Orthorhombic Nb2WCo4Pt from first principles

This crystal was built from Nb2WCo4Ni (Pmmm; itself made from NbCo3 by substitution) by replacing Ni by Pt.

The geometry is from r2SCAN (VASP, 500 eV cutoff) under symmetry constraints. Single-point runs followed with the hybrid HSE06 (VASP). Values from PBEsol (GPAW) and the machine-learned potential PET-OMat-S follow a separate relaxation.

Computing times, on virtual CPUs of a shared AMD EPYC server
Method | k-points | One run
r2SCAN (VASP) | 10×10×5 | not given
r2SCAN (GPAW) | 10×10×5 | 6.9 min on 8 CPUs
PBEsol (GPAW) | 10×10×5 | 2.7 min on 8 CPUs
TM (VASP) | 10×10×5 | not given
LAK (VASP) | 10×10×5 | not given
HSE06 (VASP) | 8×8×4 | not given
PET-OMat-S | n/a | under 1 s on 1 CPU
One run is the wall time to compute the 8-atom cell from scratch, at fixed geometry with those k-points, plus any analysis of its bands, orbitals and charges, which differs between methods. HSE06 (VASP) takes its exact exchange from every second k-point along each axis.

The properties listed below are for a state with no moment on Co. HSE06 tends to make a metal's bands too wide and its moments too large, so a GGA is often nearer to measurement. The density of states is a broadened average over interpolated bands, and can be 20% or more from the value at the Fermi level itself.

data_Nb2WCo4Pt
_symmetry_space_group_name_H-M 'Pmmm'
_symmetry_Int_Tables_number 47
_cell_length_a 3.727
_cell_length_b 3.8
_cell_length_c 7.481
_cell_angle_alpha 90
_cell_angle_beta 90
_cell_angle_gamma 90
loop_
_atom_site_label
_atom_site_fract_x
_atom_site_fract_y
_atom_site_fract_z
Co1 0 0.5 0.5
Co2 0.5 0.5 0.2621
Co3 0.5 0 0.5
Pt1 0 0.5 0
Nb1 0 0 0.2734
W1 0.5 0 0

Method | Formation energy (eV/atom) | Volume per atom (Å³) | Bulk modulus (GPa) | Density of states at E_F (states/eV per atom)
r2SCAN | −0.029 | 13.24 | n/a | 0.74
HSE06 | n/a | n/a | n/a | 0.30
PBEsol | −0.174 | 13.06 | n/a | 0.84
PET-OMat-S | −0.122 | 13.63 | 220 | n/a

It has no band gap in r2SCAN, and the states at the Fermi level are mainly Co d. It has none in HSE06 either.

At 0 K, PET-OMat-S finds no imaginary vibration in a supercell of 32 atoms.